Relaxed structures: KNa2AsO4

Films of KNa2AsO4 with (100) faces were cut to different thicknesses. Each has the bulk's composition, and bare surfaces. The in-plane lattice was held at the bulk's, and all atoms relaxed.

The (100) surface of KNa2AsO4 (I-42m), 5.7 Å film, relaxed in r2SCAN:
16
Lattice="5.7265 0 0 0 7.2485 0 0 0 17.8613" pbc="T T F"
O 3.524 2.376 6.658
O 2.202 4.873 6.658
K 2.863 0 6.944
As 2.863 3.624 7.553
Na 5.387 2.147 7.925
Na 0.339 5.102 7.925
O 1.605 3.078 8.595
O 4.122 4.17 8.595
O 4.468 0.546 9.266
O 1.259 6.702 9.266
Na 2.524 1.477 9.936
Na 3.202 5.771 9.936
As 0 0 10.309
K 0 3.624 10.917
O 0.661 1.248 11.204
O 5.065 6 11.204

The (100) surface of KNa2AsO4 (I-42m), 5.7 Å film, relaxed in PBEsol:
16
Lattice="5.728 0 0 0 7.3091 0 0 0 17.8613" pbc="T T F"
O 3.497 2.379 6.676
O 2.231 4.931 6.676
K 2.864 0 6.946
As 2.864 3.655 7.573
Na 5.386 2.16 7.937
Na 0.342 5.149 7.937
O 1.587 3.134 8.624
O 4.141 4.175 8.624
O 4.451 0.521 9.237
O 1.277 6.788 9.237
Na 2.522 1.494 9.924
Na 3.206 5.815 9.924
As 0 0 10.288
K 0 3.655 10.915
O 0.633 1.276 11.185
O 5.095 6.033 11.185

The (100) surface of KNa2AsO4 (I-42m), 8.6 Å film, relaxed in r2SCAN:
24
Lattice="5.7265 0 0 0 7.2485 0 0 0 20.7253" pbc="T T F"
O 3.599 2.399 6.579
O 2.128 4.849 6.579
K 2.863 0 7.481
As 2.863 3.624 7.457
Na 5.522 2.112 7.614
Na 0.205 5.136 7.614
O 1.691 2.911 8.496
O 4.035 4.338 8.496
O 4.722 0.95 9.375
O 1.004 6.298 9.375
As 0 0 10.363
Na 2.863 1.949 10.363
K 0 3.624 10.363
Na 2.863 5.299 10.363
O 1.004 0.95 11.35
O 4.722 6.298 11.35
O 4.035 2.911 12.23
O 1.691 4.338 12.23
Na 0.205 2.112 13.111
Na 5.522 5.136 13.111
K 2.863 0 13.245
As 2.863 3.624 13.268
O 2.128 2.399 14.146
O 3.599 4.849 14.146

The (100) surface of KNa2AsO4 (I-42m), 8.6 Å film, relaxed in PBEsol:
24
Lattice="5.728 0 0 0 7.3091 0 0 0 20.7253" pbc="T T F"
O 3.569 2.397 6.578
O 2.159 4.913 6.578
K 2.864 0 7.486
As 2.864 3.655 7.457
Na 5.506 2.142 7.621
Na 0.222 5.167 7.621
O 1.666 2.971 8.503
O 4.062 4.338 8.503
O 4.715 0.953 9.368
O 1.013 6.356 9.368
As 0 0 10.363
Na 2.864 1.975 10.363
K 0 3.655 10.363
Na 2.864 5.334 10.363
O 1.013 0.953 11.357
O 4.715 6.356 11.357
O 4.062 2.971 12.222
O 1.666 4.338 12.222
Na 0.222 2.142 13.104
Na 5.506 5.167 13.104
K 2.864 0 13.24
As 2.864 3.655 13.269
O 2.159 2.397 14.147
O 3.569 4.913 14.147

The (100) surface of KNa2AsO4 (I-42m), 11.5 Å film, relaxed in r2SCAN:
32
Lattice="5.7265 0 0 0 7.2485 0 0 0 23.5893" pbc="T T F"
O 3.529 2.365 6.624
O 2.197 4.883 6.624
K 2.863 0 7.335
As 2.863 3.624 7.503
Na 5.434 2.158 7.778
Na 0.293 5.091 7.778
O 1.625 3.033 8.549
O 4.101 4.215 8.549
O 4.599 0.789 9.375
O 1.127 6.46 9.375
Na 2.754 1.868 10.231
Na 2.972 5.381 10.231
As 0 0 10.372
K 0 3.624 10.663
O 0.855 1.086 11.357
O 4.872 6.162 11.357
O 3.718 2.538 12.233
O 2.008 4.71 12.233
K 2.863 0 12.926
As 2.863 3.624 13.217
Na 5.617 1.757 13.359
Na 0.109 5.492 13.359
O 1.736 2.835 14.215
O 3.991 4.413 14.215
O 4.489 0.591 15.04
O 1.238 6.658 15.04
Na 2.571 1.466 15.811
Na 3.156 5.782 15.811
As 0 0 16.087
K 0 3.624 16.255
O 0.666 1.259 16.965
O 5.06 5.99 16.965

The (100) surface of KNa2AsO4 (I-42m), 11.5 Å film, relaxed in PBEsol:
32
Lattice="5.728 0 0 0 7.3091 0 0 0 23.5893" pbc="T T F"
O 3.503 2.368 6.64
O 2.225 4.942 6.64
K 2.864 0 7.33
As 2.864 3.655 7.519
Na 5.426 2.178 7.797
Na 0.302 5.131 7.797
O 1.605 3.092 8.573
O 4.123 4.217 8.573
O 4.579 0.768 9.358
O 1.149 6.541 9.358
Na 2.75 1.883 10.221
Na 2.978 5.427 10.221
As 0 0 10.365
K 0 3.655 10.691
O 0.843 1.107 11.354
O 4.885 6.202 11.354
O 3.707 2.547 12.236
O 2.021 4.762 12.236
K 2.864 0 12.898
As 2.864 3.655 13.225
Na 5.614 1.772 13.368
Na 0.114 5.537 13.368
O 1.715 2.886 14.231
O 4.013 4.423 14.231
O 4.469 0.563 15.016
O 1.259 6.747 15.016
Na 2.562 1.476 15.792
Na 3.166 5.833 15.792
As 0 0 16.07
K 0 3.655 16.259
O 0.639 1.287 16.95
O 5.089 6.022 16.95

The (100) surface of KNa2AsO4 (I-42m), 14.3 Å film, relaxed in r2SCAN:
40
Lattice="5.7265 0 0 0 7.2485 0 0 0 26.4533" pbc="T T F"
O 3.549 2.376 6.598
O 2.177 4.873 6.598
K 2.863 0 7.385
As 2.863 3.624 7.48
Na 5.47 2.153 7.689
Na 0.256 5.095 7.689
O 1.648 2.989 8.523
O 4.079 4.259 8.523
O 4.666 0.88 9.354
O 1.061 6.369 9.354
As 0 0 10.346
Na 2.811 1.884 10.278
Na 2.915 5.365 10.278
K 0 3.624 10.537
O 0.943 1.012 11.332
O 4.783 6.236 11.332
O 3.842 2.654 12.234
O 1.884 4.594 12.234
K 2.863 0 13.227
Na 0 1.796 13.227
As 2.863 3.624 13.227
Na 0 5.453 13.227
O 1.884 2.654 14.219
O 3.842 4.594 14.219
O 4.783 1.012 15.122
O 0.943 6.236 15.122
K 0 3.624 15.916
As 0 0 16.108
Na 2.915 1.884 16.175
Na 2.811 5.365 16.175
O 1.061 0.88 17.099
O 4.666 6.369 17.099
O 4.079 2.989 17.931
O 1.648 4.259 17.931
Na 0.256 2.153 18.764
Na 5.47 5.095 18.764
As 2.863 3.624 18.974
K 2.863 0 19.068
O 2.177 2.376 19.855
O 3.549 4.873 19.855

The (100) surface of KNa2AsO4 (I-42m), 14.3 Å film, relaxed in PBEsol:
40
Lattice="5.728 0 0 0 7.3091 0 0 0 26.4533" pbc="T T F"
O 3.522 2.378 6.607
O 2.206 4.931 6.607
K 2.864 0 7.379
As 2.864 3.655 7.49
Na 5.459 2.178 7.703
Na 0.269 5.132 7.703
O 1.626 3.049 8.54
O 4.102 4.26 8.54
O 4.648 0.867 9.338
O 1.08 6.442 9.338
As 0 0 10.337
Na 2.809 1.901 10.27
Na 2.919 5.408 10.27
K 0 3.655 10.554
O 0.939 1.028 11.33
O 4.789 6.282 11.33
O 3.848 2.677 12.229
O 1.88 4.632 12.229
K 2.864 0 13.227
Na 0 1.809 13.227
As 2.864 3.655 13.227
Na 0 5.501 13.227
O 1.88 2.677 14.225
O 3.848 4.632 14.225
O 4.789 1.028 15.124
O 0.939 6.282 15.124
K 0 3.655 15.9
As 0 0 16.116
Na 2.919 1.901 16.183
Na 2.809 5.408 16.183
O 1.08 0.867 17.115
O 4.648 6.442 17.115
O 4.102 3.049 17.913
O 1.626 4.26 17.913
Na 0.269 2.178 18.751
Na 5.459 5.132 18.751
As 2.864 3.655 18.963
K 2.864 0 19.074
O 2.206 2.378 19.846
O 3.522 4.931 19.846
